Computed properties of TaMoCo4 (P-6m2)

TaMoCo4 was derived from TaNbCo4 (P-6m2; itself made from NbCo2 by substitution) by replacing Nb by Mo.

VASP relaxed the cell in PBEsol, with PBE PAW potentials (Co, Mo_sv, Ta_pv), a 450 eV cutoff, Gaussian smearing of 0.1 eV. A copy was also relaxed with the machine-learned potential MACE-MPA-0.

Computing times, on virtual CPUs of a shared server
Method | k-points | One run
PBEsol (VASP) | 7×7×4 | 1.7 min on 2 CPUs
r2SCAN (VASP) | 7×7×4 | 3.9 min on 4 CPUs
MACE-MPA-0 | n/a | under 1 s on 1 CPU
One run is the wall time to compute the 12-atom cell from scratch, at fixed geometry with those k-points, plus any analysis of its bands, orbitals and charges, which differs between methods.

The density of states is a broadened average over interpolated bands, and can be 20% or more from the value at the Fermi level itself. The properties listed below are for a state with no moment on Co.

data_TaMoCo4
_symmetry_space_group_name_H-M 'P-6m2'
_symmetry_Int_Tables_number 187
_cell_length_a 4.652
_cell_length_b 4.652
_cell_length_c 7.596
_cell_angle_alpha 90
_cell_angle_beta 90
_cell_angle_gamma 120
loop_
_atom_site_label
_atom_site_fract_x
_atom_site_fract_y
_atom_site_fract_z
Co1 0.6667 0.3333 0.2482
Co2 0.0042 0.5021 0
Co3 0.3319 0.1659 0.5
Mo1 0.3333 0.6667 0.3251
Ta1 0 0 0.1888

Property | PBEsol | MACE-MPA-0
Formation energy (eV/atom) | −0.146 | −0.120
Volume per atom (Å³) | 11.87 | 12.49
Bulk modulus (GPa) | n/a | 219
Density of states within 0.4 eV of E_F (states/eV per atom) | 1.51 | n/a

It has no band gap in PBEsol, and the states at the Fermi level are mainly Co d.

At 0 K, MACE-MPA-0 finds no imaginary vibration in a supercell of 48 atoms.